Orthorhombic Ca3Mg2In2 from first principles

The starting structure is a calculated one from the Alexandria database (agm005556543).

We optimised the atoms and lattice with plane-wave r2SCAN in our DFT code, keeping the symmetry. We then ran the hybrid HSE06 (our DFT code) on the result. For comparison we relaxed it with PBEsol (our DFT code) and the machine-learned potential SevenNet-0.

Computing times, on virtual CPUs of a shared AMD EPYC server
Method | k-points | One run
r2SCAN (our DFT code) | 10×10×10 | 3.1 min on 1 CPU
r2SCAN (VASP) | 10×10×10 | not given
PBEsol (our DFT code) | 10×10×10 | 89 s on 1 CPU
mBEEF (VASP) | 10×10×10 | not given
r2SCAN (our DFT code, second run) | 10×10×10 | 2.5 min on 2 CPUs
HSE06 (our DFT code) | 10×10×10 | 55 s on 16 CPUs
HSE12s (our DFT code) | 10×10×10 | 73 s on 16 CPUs
SevenNet-0 | n/a | under 1 s on 1 CPU
One run is the wall time to compute the 7-atom cell from scratch, at fixed geometry with those k-points, plus any analysis of its bands, orbitals and charges, which differs between methods.

HSE06 tends to make a metal's bands too wide and its moments too large, so a GGA is often nearer to measurement. The density of states is a broadened average over interpolated bands, and can be 20% or more from the value at the Fermi level itself.

Property | r2SCAN | HSE06 | PBEsol | SevenNet-0
Formation energy (eV/atom) | −0.354 | n/a | −0.310 | −0.302
Volume per atom (Å³) | 29.02 | n/a | 28.07 | 29.17
Bulk modulus (GPa) | n/a | n/a | 33 | 32
Density of states at E_F (states/eV per atom) | 0.42 | 0.35 | 0.50 | n/a
Shear modulus (GPa) | n/a | n/a | 22 | 14
Debye temperature from elasticity (K) | n/a | n/a | 279 | 222
Highest phonon at Γ (cm⁻¹) | n/a | n/a | 272 | 236

It has no band gap in r2SCAN. It has none in HSE06 or HSE12s either.

At 0 K, PBEsol finds no imaginary vibration at the zone centre, though SevenNet-0 finds it unstable, with imaginary vibration in a supercell of 56 atoms (down to 48i cm⁻¹).

The crystal is orthorhombic, Immm (No. 71), with a = 3.805 Å, b = 5.039 Å, c = 21.192 Å. Its sites are Mg 4i (0, 0, 0.4309); Ca 2a (0, 0, 0), 4j (0, 1/2, 0.1982); In 4j (1/2, 0, 0.1421).